Computed properties of Mg4CuSe5 (Immm)

This crystal was built from Mg4CuO5 (Immm) by replacing O by Se.

How was it computed?
Structure relaxed by r2SCAN in the program VASP. Also run on that structure: the hybrid HSE06 (VASP). Relaxed separately: PBEsol (VASP) and the machine-learned potential MACE-MPA-0.

Computing times, on virtual CPUs of a shared Intel Xeon server
Method | k-points | One run
r2SCAN (VASP) | 8×8×8 | not given
PBEsol (VASP) | 8×8×8 | not given
MGGAC (VASP) | 8×8×8 | not given
HSE06 (VASP) | 8×8×8 | not given
MACE-MPA-0 | n/a | under 1 s on 1 CPU
PBEsol+DMFT (w2dynamics) | 10×10×10 | 17 min on 8 CPUs
One run is the wall time to compute the 10-atom cell from scratch, at fixed geometry with those k-points, plus any analysis of its bands, orbitals and charges, which differs between methods. HSE06 (VASP) takes its exact exchange from every second k-point along each axis. DMFT's k-points and times are for primitive cells, which can have fewer atoms, and one run covers its bands and all the iterations of its loop.

A machine-learned potential finds that this structure, once disturbed, distorts and gains at least 7 meV per atom. HSE06 tends to make a metal's bands too wide and its moments too large, so a GGA is often nearer to measurement. The density of states is a broadened average over interpolated bands, and can be 20% or more from the value at the Fermi level itself.

Where are the atoms?
The crystal is orthorhombic (Immm). Its primitive cell in fractional coordinates:
a, b, c = 3.82, 5.371, 10.168 Å; α, β, γ = 105.31°, 100.83°, 90°
Se 0 0.5 0
Se 0.4056 0.9056 0.8112
Se 0.5944 0.0944 0.1888
Se 0.2 0.7 0.4
Se 0.8 0.3 0.6
Mg 0.8016 0.8016 0.6031
Mg 0.1984 0.1984 0.3969
Mg 0.5986 0.5986 0.1972
Mg 0.4014 0.4014 0.8028
Cu 0 0 0

What is known of its stability?
At 0 K, MACE-MPA-0 finds it unstable, with imaginary vibration in a supercell of 80 atoms (down to 36i cm⁻¹).

What does the calculation predict?
Method | Formation energy (eV/atom) | Volume per atom (Å³) | Bulk modulus (GPa) | Density of states at E_F (states/eV per atom)
r2SCAN | −1.134 | 19.74 | n/a | 0.34
HSE06 | n/a | n/a | n/a | 0.15
PBEsol | −0.969 | 19.45 | n/a | 0.34
MACE-MPA-0 | −0.962 | 20.28 | 62 | n/a

It has no band gap in r2SCAN, and the states at the Fermi level are mainly Se p and Cu d. It has none in HSE06 either. Dynamical mean-field theory (PBEsol+DMFT in w2dynamics; U = 9.4 eV and J = 0.98 eV on Cu d; a static U of 3 eV on Se p) describes the paramagnet at 600 K. Such results depend on U and J, and some true Mott insulators stay metals. The paramagnet is a Fermi liquid. It has a mass enhancement of 1.0 and no large unscreened d moment.